Relaxed structures: Ta2Mo2S7Te

One point defect at a time was put into Ta2Mo2S7Te: S vacancy (site 7 of 7); Mo vacancy (site 2 of 2). The perfect cell has 36 atoms. Its lattice was held, and the atoms relaxed.

Ta2Mo2S7Te (P3m1), relaxed in r2SCAN+D3(BJ) (VASP):
{"group": "P3m1", "cell": {"a": 3.249, "c": 25.177}, "sites": [["Mo", "1a", 0, 0, 0.8698], ["Mo", "1b", "1/3", "2/3", 0.6272], ["S", "1a", 0, 0, 0.0494], ["S", "1a", 0, 0, 0.5665], ["S", "1a", 0, 0, 0.6879], ["S", "1b", "1/3", "2/3", 0.3215], ["S", "1b", "1/3", "2/3", 0.4467], ["S", "1b", "1/3", "2/3", 0.809], ["S", "1b", "1/3", "2/3", 0.9304], ["Ta", "1a", 0, 0, 0.3844], ["Ta", "1b", "1/3", "2/3", 0.1101], ["Te", "1a", 0, 0, 0.1971]]}

Ta2Mo2S7Te (P3m1), relaxed in rev-vdW-DF2 (VASP):
{"group": "P3m1", "cell": {"a": 3.244, "c": 25.145}, "sites": [["Mo", "1a", 0, 0, 0.1304], ["Mo", "1c", "2/3", "1/3", 0.3727], ["S", "1a", 0, 0, 0.3114], ["S", "1a", 0, 0, 0.4342], ["S", "1a", 0, 0, 0.9514], ["S", "1c", "2/3", "1/3", 0.0691], ["S", "1c", "2/3", "1/3", 0.1918], ["S", "1c", "2/3", "1/3", 0.5529], ["S", "1c", "2/3", "1/3", 0.6798], ["Ta", "1a", 0, 0, 0.6161], ["Ta", "1c", "2/3", "1/3", 0.8894], ["Te", "1a", 0, 0, 0.801]]}

A neutral S vacancy (site 7 of 7) in Ta2Mo2S7Te (P3m1), 36-atom cell, relaxed in r2SCAN+D3(BJ) (VASP):
{"group": "P31m", "cell": {"a": 5.627, "c": 25.177}, "sites": [["Mo", "1a", 0, 0, 0.6279], ["Mo", "2b", "1/3", "2/3", 0.6277], ["Mo", "3c", 0, 0.6667, 0.8695], ["S", "1a", 0, 0, 0.3395], ["S", "1a", 0, 0, 0.8088], ["S", "1a", 0, 0, 0.9302], ["S", "2b", "1/3", "2/3", 0.3177], ["S", "2b", "1/3", "2/3", 0.4482], ["S", "2b", "1/3", "2/3", 0.8088], ["S", "2b", "1/3", "2/3", 0.9302], ["S", "3c", 0, 0.6651, 0.0483], ["S", "3c", 0, 0.6665, 0.6885], ["S", "3c", 0, 0.6672, 0.5671], ["Ta", "1a", 0, 0, 0.108], ["Ta", "2b", "1/3", "2/3", 0.1095], ["Ta", "3c", 0, 0.6305, 0.3827], ["Te", "3c", 0, 0.6699, 0.1953]]}

A neutral S vacancy (site 7 of 7) in Ta2Mo2S7Te (P3m1), 36-atom cell, relaxed in rev-vdW-DF2 (VASP):
{"group": "P31m", "cell": {"a": 5.618, "c": 25.145}, "sites": [["Mo", "1a", 0, 0, 0.6273], ["Mo", "2b", "1/3", "2/3", 0.6272], ["Mo", "3c", 0, 0.6667, 0.8697], ["S", "1a", 0, 0, 0.3219], ["S", "1a", 0, 0, 0.8082], ["S", "1a", 0, 0, 0.931], ["S", "2b", "1/3", "2/3", 0.3201], ["S", "2b", "1/3", "2/3", 0.4476], ["S", "2b", "1/3", "2/3", 0.8082], ["S", "2b", "1/3", "2/3", 0.931], ["S", "3c", 0, 0.6664, 0.0485], ["S", "3c", 0, 0.6666, 0.6887], ["S", "3c", 0, 0.6671, 0.5659], ["Ta", "1a", 0, 0, 0.1106], ["Ta", "2b", "1/3", "2/3", 0.1106], ["Ta", "3c", 0, 0.6634, 0.3834], ["Te", "3c", 0, 0.6676, 0.1987]]}

A neutral Mo vacancy (site 2 of 2) in Ta2Mo2S7Te (P3m1), 36-atom cell, relaxed in r2SCAN+D3(BJ) (VASP):
35
Lattice="4.8728 2.8133 0 0 -5.6266 0 0 0 -25.1772" pbc="T T T"
S 1.611 -4.686 -23.395
S 3.235 -1.873 -23.396
S 4.859 0.941 -23.396
Mo 1.611 -2.81 -21.869
Mo 4.859 -2.81 -21.869
Mo 3.235 0.003 -21.869
S 1.611 -4.686 -20.335
S 3.235 -1.873 -20.337
S 4.859 0.941 -20.342
S 1.537 -2.724 -17.27
S 3.347 0.023 -17.27
S 4.821 2.709 -17.27
Mo 3.235 -1.873 -16.111
Mo 4.859 0.941 -15.453
S 4.742 -2.792 -14.295
S 1.686 -2.718 -14.295
S 3.278 -0.108 -14.295
S 1.611 -4.686 -11.26
S 3.235 -1.873 -11.252
S 4.859 0.941 -11.256
Ta 1.611 -2.81 -9.685
Ta 4.859 -2.811 -9.685
Ta 3.235 0.003 -9.685
S 1.611 -4.686 -8.104
S 3.235 -1.873 -8.102
S 4.859 0.941 -8.103
Te 1.611 -2.811 -4.955
Te 4.86 -2.81 -4.955
Te 3.235 0.003 -4.955
Ta 1.611 -4.686 -2.763
Ta 3.235 -1.873 -2.763
Ta 4.859 0.941 -2.764
S 1.611 -2.81 -1.235
S 4.859 -2.811 -1.235
S 3.235 0.003 -1.235

A neutral Mo vacancy (site 2 of 2) in Ta2Mo2S7Te (P3m1), 36-atom cell, relaxed in rev-vdW-DF2 (VASP):
35
Lattice="4.8657 2.8092 0 0 -5.6184 0 0 0 -25.1448" pbc="T T T"
S 1.608 -4.679 -23.372
S 3.23 -1.87 -23.373
S 4.852 0.939 -23.373
Mo 1.609 -2.806 -21.831
Mo 4.852 -2.806 -21.831
Mo 3.23 0.002 -21.831
S 1.608 -4.679 -20.283
S 3.23 -1.87 -20.283
S 4.852 0.939 -20.29
S 1.532 -2.74 -17.255
S 3.326 0.036 -17.255
S 4.833 2.712 -17.255
Mo 3.23 -1.87 -16.082
Mo 4.852 0.939 -15.436
S 4.748 -2.776 -14.26
S 1.686 -2.731 -14.26
S 3.256 -0.102 -14.26
S 1.608 -4.679 -11.26
S 3.23 -1.87 -11.254
S 4.852 0.939 -11.256
Ta 1.608 -2.806 -9.668
Ta 4.852 -2.806 -9.668
Ta 3.231 0.003 -9.668
S 1.608 -4.679 -8.068
S 3.23 -1.87 -8.065
S 4.852 0.939 -8.066
Te 1.608 -2.806 -5.002
Te 4.852 -2.806 -5.002
Te 3.231 0.003 -5.002
Ta 1.608 -4.679 -2.778
Ta 3.23 -1.87 -2.779
Ta 4.852 0.939 -2.778
S 1.609 -2.806 -1.218
S 4.852 -2.806 -1.218
S 3.23 0.003 -1.218
